Relaxed structures: HfTiSi

In HfTiSi, every Si atom was replaced by C or Ge. Each began in the structure of HfTiSi, and the atoms and the lattice relaxed within its symmetry.

HfTiSi (P4/nmm), relaxed in PBEsol (VASP):
{"group": "P4/nmm", "origin": 2, "cell": {"a": 3.724, "c": 7.237}, "sites": [["Hf", "2c", 0.25, 0.25, 0.6405], ["Si", "2c", 0.25, 0.25, 0.2601], ["Ti", "2a", 0.25, 0.75, 0]]}

HfTiSi (P4/nmm), relaxed in SCAN+rVV10 (VASP):
{"group": "P4/nmm", "origin": 2, "cell": {"a": 3.742, "c": 7.241}, "sites": [["Hf", "2c", 0.25, 0.25, 0.6415], ["Si", "2c", 0.25, 0.25, 0.2618], ["Ti", "2a", 0.25, 0.75, 0]]}

HfTiC (P4/nmm), relaxed in PBEsol (VASP):
{"group": "P4/nmm", "origin": 2, "cell": {"a": 3.374, "c": 6.649}, "sites": [["C", "2c", 0.25, 0.25, 0.2582], ["Hf", "2c", 0.25, 0.25, 0.6403], ["Ti", "2a", 0.25, 0.75, 0]]}

HfTiC (P4/nmm), relaxed in SCAN+rVV10 (VASP):
{"group": "P4/nmm", "origin": 2, "cell": {"a": 3.388, "c": 6.652}, "sites": [["C", "2c", 0.25, 0.25, 0.2594], ["Hf", "2c", 0.25, 0.25, 0.6398], ["Ti", "2a", 0.25, 0.75, 0]]}

HfTiGe (P4/nmm), relaxed in r2SCAN (VASP):
{"group": "P4/nmm", "origin": 2, "cell": {"a": 3.794, "c": 7.344}, "sites": [["Ge", "2c", 0.25, 0.25, 0.2625], ["Hf", "2c", 0.25, 0.25, 0.6422], ["Ti", "2a", 0.25, 0.75, 0]]}

HfTiGe (P4/nmm), relaxed in PBEsol (VASP):
{"group": "P4/nmm", "origin": 2, "cell": {"a": 3.757, "c": 7.315}, "sites": [["Ge", "2c", 0.25, 0.25, 0.2618], ["Hf", "2c", 0.25, 0.25, 0.6409], ["Ti", "2a", 0.25, 0.75, 0]]}

HfTiGe (P4/nmm), relaxed in SCAN+rVV10 (VASP):
{"group": "P4/nmm", "origin": 2, "cell": {"a": 3.765, "c": 7.306}, "sites": [["Ge", "2c", 0.25, 0.25, 0.2633], ["Hf", "2c", 0.25, 0.25, 0.6416], ["Ti", "2a", 0.25, 0.75, 0]]}

HfTiGe (P4/nmm), held on the lattice of HfTiSi, relaxed in r2SCAN (VASP):
{"group": "P4/nmm", "origin": 2, "cell": {"a": 3.759, "c": 7.26}, "sites": [["Ge", "2c", 0.25, 0.25, 0.2627], ["Hf", "2c", 0.25, 0.25, 0.642], ["Ti", "2a", 0.25, 0.75, 0]]}

HfTiGe (P4/nmm), held on the lattice of HfTiSi, relaxed in PBEsol (VASP):
{"group": "P4/nmm", "origin": 2, "cell": {"a": 3.724, "c": 7.237}, "sites": [["Ge", "2c", 0.25, 0.25, 0.262], ["Hf", "2c", 0.25, 0.25, 0.6407], ["Ti", "2a", 0.25, 0.75, 0]]}

HfTiGe (P4/nmm), held on the lattice of HfTiSi, relaxed in SCAN+rVV10 (VASP):
{"group": "P4/nmm", "origin": 2, "cell": {"a": 3.741, "c": 7.241}, "sites": [["Ge", "2c", 0.25, 0.25, 0.2636], ["Hf", "2c", 0.25, 0.25, 0.6418], ["Ti", "2a", 0.25, 0.75, 0]]}
